Relaxed structures: Cu2CdGeS4

In Cu2CdGeS4, one S atom in 16 (site 2 of 3) was replaced by As or Br. All runs used one cell of 32 atoms, in which the atoms and the lattice relaxed.

Cu2CdGeS4 (Pmn21), relaxed in r2SCAN:
{"group": "Pmn2_1", "cell": {"a": 7.698, "b": 6.537, "c": 6.292}, "sites": [["Cd", "2a", 0, 0.3426, 0.493], ["Cu", "4b", 0.2491, 0.172, 0.9951], ["Ge", "2a", 0, 0.6776, 0.9908], ["S", "2a", 0, 0.3452, 0.8976], ["S", "2a", 0, 0.705, 0.3474], ["S", "4b", 0.2304, 0.8449, 0.858]]}

Cu2CdGeS4 (Pmn21), relaxed in r2SCAN+D3(BJ)-ATM:
{"group": "Pmn2_1", "cell": {"a": 7.667, "b": 6.505, "c": 6.27}, "sites": [["Cd", "2a", 0, 0.3423, 0.4933], ["Cu", "4b", 0.2491, 0.1723, 0.9952], ["Ge", "2a", 0, 0.6776, 0.9907], ["S", "2a", 0, 0.3446, 0.8977], ["S", "2a", 0, 0.7051, 0.3475], ["S", "4b", 0.2306, 0.8451, 0.8577]]}

As substituting for S (site 2 of 3) in Cu2CdGeS4 (Pmn21), 1 in 16, relaxed in r2SCAN:
32
Lattice="0 6.5695 6.334 0 -6.564 6.3283 7.6887 0.0027 6.3312" pbc="T T T"
Cu 2.037 1.083 3.132
Cd 0 -2.214 3.233
As 0 1.85 4.003
S 2.102 -1.017 4.075
Ge 0 -4.412 6.394
Cu 1.933 -1.089 6.377
Cu 5.798 -1.147 6.361
Ge 0 2.116 6.35
Cd 3.8 2.254 6.392
S 0 -2.231 6.946
S 0 4.291 7.039
S 1.788 -5.551 7.174
S 5.901 1.016 7.177
S 3.848 -1.937 7.304
S 1.767 1.027 7.284
Cd 0 -2.281 9.535
Cu 5.652 1.086 9.463
Ge 3.821 -2.107 9.555
Cu 1.93 1.143 9.566
Ge 3.868 4.46 9.558
S 3.846 -4.286 10.163
S 3.843 2.281 10.166
S 2.065 -1 10.405
S 5.587 -1.015 10.406
S 5.624 5.566 10.408
S 0 1.97 10.48
Cu 1.891 -1.145 12.693
Cu 5.755 -1.086 12.708
Cd 3.889 2.257 12.723
S 3.841 -1.935 13.635
S 5.922 1.03 13.615
Cu 5.758 1.146 15.897

As substituting for S (site 2 of 3) in Cu2CdGeS4 (Pmn21), 1 in 16, relaxed in PBEsol:
32
Lattice="0 6.5266 6.2902 0 -6.5175 6.2807 7.6184 0.0046 6.2854" pbc="T T T"
Cu 2.036 1.066 3.096
Cd 0 -2.202 3.212
As 0 1.824 3.951
S 2.065 -0.989 4.055
Cu 1.914 -1.07 6.328
Cu 5.744 -1.137 6.314
Ge 0 2.112 6.303
Cd 3.763 2.248 6.348
Ge 0 -4.37 6.353
S 0 -2.176 6.901
S 0 4.292 6.995
S 1.79 -5.528 7.126
S 5.829 0.994 7.13
S 3.812 -1.916 7.227
S 1.764 1.011 7.244
Cu 5.582 1.071 9.382
Cd 0 -2.267 9.46
Ge 3.788 -2.098 9.488
Cu 1.911 1.131 9.501
Ge 3.831 4.424 9.492
S 3.814 -4.283 10.098
S 3.804 2.239 10.103
S 2.026 -0.981 10.34
S 5.553 -0.985 10.341
S 5.592 5.541 10.345
S 0 1.958 10.386
Cu 1.874 -1.132 12.599
Cu 5.704 -1.066 12.614
Cd 3.855 2.252 12.634
S 3.806 -1.911 13.512
S 5.854 1.016 13.53
Cu 5.707 1.135 15.786

As substituting for S (site 2 of 3) in Cu2CdGeS4 (Pmn21), 1 in 16, relaxed in r2SCAN+D3(BJ)-ATM:
32
Lattice="0 6.5402 6.3116 0 -6.5327 6.3037 7.6553 0.0038 6.3077" pbc="T T T"
Cu 2.03 1.077 3.114
Cd 0 -2.201 3.221
As 0 1.84 3.987
S 2.092 -1.01 4.063
Cu 5.773 -1.144 6.336
Ge 0 2.107 6.326
Ge 0 -4.39 6.371
Cu 1.925 -1.084 6.352
Cd 3.782 2.245 6.368
S 0 -2.215 6.921
S 0 4.274 7.014
S 1.782 -5.527 7.146
S 5.873 1.009 7.15
S 3.832 -1.926 7.276
S 1.76 1.022 7.26
Cu 5.625 1.08 9.422
Cd 0 -2.267 9.498
Ge 3.804 -2.096 9.52
Cu 1.923 1.143 9.531
Ge 3.852 4.44 9.524
S 3.828 -4.267 10.126
S 3.827 2.269 10.13
S 2.053 -0.991 10.368
S 5.564 -1.007 10.37
S 0 1.963 10.441
S 5.602 5.545 10.372
Cu 1.883 -1.14 12.643
Cu 5.73 -1.08 12.659
Cd 3.873 2.248 12.676
S 3.824 -1.922 13.584
S 5.896 1.025 13.567
Cu 5.732 1.147 15.839

Br substituting for S (site 2 of 3) in Cu2CdGeS4 (Pmn21), 1 in 16, spin-polarized, relaxed in r2SCAN:
32
Lattice="0 6.5895 6.4432 0 -6.5317 6.3825 7.7088 0.0289 6.4129" pbc="T T T"
Cu 2.212 1.033 3.025
Cd 0 -2.18 3.339
Br 0 2.034 3.769
S 2.121 -0.965 4.138
Ge 0 -4.422 6.444
Cu 5.813 -1.17 6.466
Cu 1.976 -1.038 6.452
Cd 3.773 2.275 6.491
Ge 0 2.136 6.629
S 0 -2.201 6.915
S 1.819 -5.538 7.176
S 5.89 1.023 7.207
S 0 4.361 7.253
S 3.858 -1.928 7.424
S 1.813 1.011 7.489
Cd 0 -1.899 9.414
Cu 5.497 1.062 9.437
Ge 3.85 -2.076 9.68
Ge 3.859 4.484 9.71
Cu 1.954 1.142 9.774
S 3.857 -4.238 10.312
S 3.852 2.323 10.342
S 2.069 -1.019 10.58
S 5.588 -0.936 10.551
S 0 2.002 10.637
S 5.639 5.541 10.61
Cu 1.895 -1.141 12.879
Cu 5.732 -1.009 12.865
Cd 3.936 2.304 12.903
S 3.851 -1.899 13.837
S 5.896 1.04 13.902
Cu 5.755 1.17 16.186

Br substituting for S (site 2 of 3) in Cu2CdGeS4 (Pmn21), 1 in 16, spin-polarized, relaxed in PBEsol:
32
Lattice="0 6.5485 6.3808 0 -6.4936 6.3234 7.6498 0.0274 6.3521" pbc="T T T"
Cu 2.179 1.021 3.012
Cd 0 -2.18 3.299
Br 0 2.011 3.754
S 2.083 -0.953 4.11
Ge 0 -4.39 6.394
Cu 5.765 -1.157 6.402
Cu 1.955 -1.036 6.393
Cd 3.747 2.263 6.428
Ge 0 2.132 6.546
S 0 -2.156 6.856
S 1.822 -5.519 7.124
S 5.828 1.002 7.152
S 0 4.37 7.175
S 3.83 -1.912 7.32
S 1.816 0.989 7.416
Cd 0 -1.891 9.334
Cu 5.471 1.048 9.364
Ge 3.824 -2.071 9.585
Ge 3.826 4.45 9.614
Cu 1.938 1.132 9.676
S 3.828 -4.243 10.216
S 3.822 2.278 10.244
S 2.042 -0.997 10.488
S 5.567 -0.926 10.462
S 0 1.981 10.513
S 5.608 5.524 10.516
Cu 5.694 -1.008 12.746
Cu 1.885 -1.13 12.754
Cd 3.903 2.29 12.781
S 3.82 -1.885 13.672
S 5.833 1.017 13.769
Cu 5.712 1.16 16.029

Br substituting for S (site 2 of 3) in Cu2CdGeS4 (Pmn21), 1 in 16, spin-polarized, relaxed in r2SCAN+D3(BJ)-ATM:
32
Lattice="0 6.5591 6.4222 0 -6.4989 6.359 7.6748 0.0301 6.3906" pbc="T T T"
Cu 2.201 1.031 3.011
Cd 0 -2.169 3.329
Br 0 2.024 3.754
S 2.108 -0.956 4.126
Ge 0 -4.4 6.42
Cu 5.787 -1.169 6.442
Cu 1.967 -1.031 6.427
Cd 3.754 2.266 6.468
Ge 0 2.127 6.6
S 0 -2.186 6.887
S 1.814 -5.513 7.149
S 5.861 1.016 7.18
S 0 4.34 7.232
S 3.839 -1.915 7.398
S 1.804 1.006 7.467
Cd 0 -1.879 9.375
Cu 5.474 1.061 9.401
Ge 3.834 -2.064 9.647
Cu 1.947 1.138 9.742
Ge 3.841 4.465 9.678
S 3.84 -4.218 10.278
S 3.835 2.311 10.309
S 2.059 -1.013 10.547
S 5.566 -0.926 10.517
S 0 1.992 10.598
S 5.616 5.516 10.579
Cu 1.888 -1.139 12.833
Cu 5.708 -1.001 12.818
Cd 3.921 2.296 12.859
S 3.835 -1.885 13.789
S 5.871 1.036 13.857
Cu 5.728 1.168 16.133

Br substituting for S (site 2 of 3) in Cu2CdGeS4 (Pmn21), 1 in 16, spin-polarized, relaxed in HSE06:
32
Lattice="0 6.6338 6.4735 0 -6.5862 6.4235 7.7461 0.0238 6.4485" pbc="T T T"
Cu 2.21 1.046 3.038
Cd 0 -2.208 3.365
Br 0 2.03 3.821
S 2.142 -1.002 4.137
Ge 0 -4.456 6.476
Cu 5.848 -1.187 6.501
Cu 1.983 -1.062 6.489
Cd 3.802 2.3 6.533
Ge 0 2.153 6.682
S 0 -2.263 6.984
S 1.815 -5.558 7.197
S 5.931 1.052 7.222
S 0 4.358 7.31
S 3.878 -1.964 7.494
S 1.822 1.037 7.501
Cd 0 -1.98 9.491
Cu 5.536 1.07 9.487
Ge 3.863 -2.102 9.736
Cu 1.969 1.162 9.82
Ge 3.883 4.508 9.761
S 3.866 -4.242 10.39
S 3.88 2.368 10.415
S 2.081 -1.05 10.605
S 5.604 -0.978 10.586
S 5.666 5.56 10.63
S 0 2.032 10.712
Cu 1.898 -1.163 12.949
Cu 5.763 -1.039 12.937
Cd 3.944 2.324 12.981
S 3.868 -1.941 13.943
S 5.924 1.061 13.95
Cu 5.777 1.186 16.269
